Relaxed structures: Ru2BiO6

One point defect at a time was put into Ru2BiO6: O vacancy; Ru vacancy; Bi interstitial. The perfect cell has 27 atoms. Its lattice was held, and the atoms relaxed.

A neutral O vacancy in Ru2BiO6 (P-31m), 27-atom cell, relaxed in r2SCAN:
26
Lattice="5.2355 0 4.7529 -2.6177 4.5341 4.7529 -2.6177 -4.5341 4.7529" pbc="T T T"
O -1.643 -2.848 3.403
O 0.899 -1.508 3.397
O 0.899 1.508 3.397
O -1.643 2.848 3.403
O 3.382 0 3.669
Bi -0.098 0 4.64
O -3.094 0 6.138
O -0.959 -1.957 6.163
O 1.83 0 6.152
O -0.959 1.957 6.163
Ru 0.03 -3.199 7.147
Ru -2.606 -1.561 7.102
Ru 2.559 -1.549 7.058
Ru 2.559 1.549 7.058
Ru -2.606 1.561 7.102
Ru 0.03 3.199 7.147
O 3.203 0 8.099
O 1.019 -1.874 8.212
O -1.879 0 8.236
O 1.019 1.874 8.212
Bi -0.015 0 9.372
Bi -5.194 0 9.451
O 1.613 -2.847 10.829
O -0.953 -1.522 10.821
O -0.953 1.522 10.821
O 1.613 2.847 10.829

A neutral O vacancy in Ru2BiO6 (P-31m), 27-atom cell, relaxed in PBEsol:
26
Lattice="5.2189 0 4.7546 -2.6095 4.5197 4.7546 -2.6095 -4.5197 4.7546" pbc="T T T"
O -1.622 -2.819 3.404
O 0.91 -1.496 3.366
O 0.91 1.496 3.366
O -1.622 2.819 3.404
O 3.336 0 3.679
Bi -0.095 0 4.694
O -3.107 0 6.127
O 1.825 0 6.145
O -0.959 -1.927 6.154
O -0.959 1.927 6.154
Ru 0.015 -3.223 7.145
Ru -2.588 -1.552 7.113
Ru 2.554 -1.543 7.073
Ru 2.554 1.543 7.073
Ru -2.588 1.552 7.113
Ru 0.015 3.223 7.145
O 3.195 0 8.092
O 1.002 -1.829 8.196
O -1.894 0 8.213
O 1.002 1.829 8.196
Bi 0.029 0 9.376
Bi -5.161 0 9.506
O 1.614 -2.839 10.824
O 1.614 2.839 10.824
O -0.959 -1.52 10.852
O -0.959 1.52 10.852

A neutral Ru vacancy in Ru2BiO6 (P-31m), 27-atom cell, relaxed in r2SCAN:
{"group": "R32", "cell": {"a": 9.068, "c": 14.259}, "sites": [["Bi", "9e", 0, 0.6813, 0.5], ["O", "18f", 0.0712, 0.2247, 0.0896], ["O", "18f", 0.0847, 0.2115, 0.4018], ["O", "18f", 0.0962, 0.2167, 0.7349], ["Ru", "6c", 0, 0, 0.3291], ["Ru", "9d", 0, 0.3114, 0]]}

A neutral Ru vacancy in Ru2BiO6 (P-31m), 27-atom cell, relaxed in PBEsol:
{"group": "R32", "cell": {"a": 9.039, "c": 14.264}, "sites": [["Bi", "9d", 0, 0.6794, 0], ["O", "18f", 0.0708, 0.2228, 0.5894], ["O", "18f", 0.0832, 0.2111, 0.9013], ["O", "18f", 0.0962, 0.2169, 0.2348], ["Ru", "6c", 0, 0, 0.1703], ["Ru", "9e", 0, 0.3113, 0.5]]}

A neutral Bi interstitial in Ru2BiO6 (P-31m), 27-atom cell, relaxed in r2SCAN:
{"group": "R3", "cell": {"a": 9.068, "c": 14.259}, "sites": [["Bi", "3a", 0, 0, 0.7657], ["Bi", "9b", 0.0557, 0.6793, 0.9914], ["O", "9b", 0.0353, 0.1845, 0.2449], ["O", "9b", 0.0827, 0.2185, 0.5792], ["O", "9b", 0.0892, 0.1908, 0.8913], ["O", "9b", 0.166, 0.3961, 0.4032], ["O", "9b", 0.2112, 0.1145, 0.0777], ["O", "9b", 0.2171, 0.1148, 0.4449], ["Ru", "3a", 0, 0, 0.1582], ["Ru", "3a", 0, 0, 0.52], ["Ru", "3a", 0, 0, 0.9876], ["Ru", "9b", 0.001, 0.3396, 0.1681]]}

A neutral Bi interstitial in Ru2BiO6 (P-31m), 27-atom cell, relaxed in PBEsol:
{"group": "R3", "cell": {"a": 9.039, "c": 14.264}, "sites": [["Bi", "3a", 0, 0, 0.0948], ["Bi", "9b", 0.0569, 0.6801, 0.3237], ["O", "9b", 0.0305, 0.1815, 0.5803], ["O", "9b", 0.0817, 0.2188, 0.9125], ["O", "9b", 0.0888, 0.19, 0.2237], ["O", "9b", 0.1648, 0.3936, 0.7358], ["O", "9b", 0.2097, 0.1112, 0.4113], ["O", "9b", 0.216, 0.7697, 0.4478], ["Ru", "3a", 0, 0, 0.3193], ["Ru", "3a", 0, 0, 0.4922], ["Ru", "3a", 0, 0, 0.8526], ["Ru", "9b", 0.0046, 0.3337, 0.8342]]}
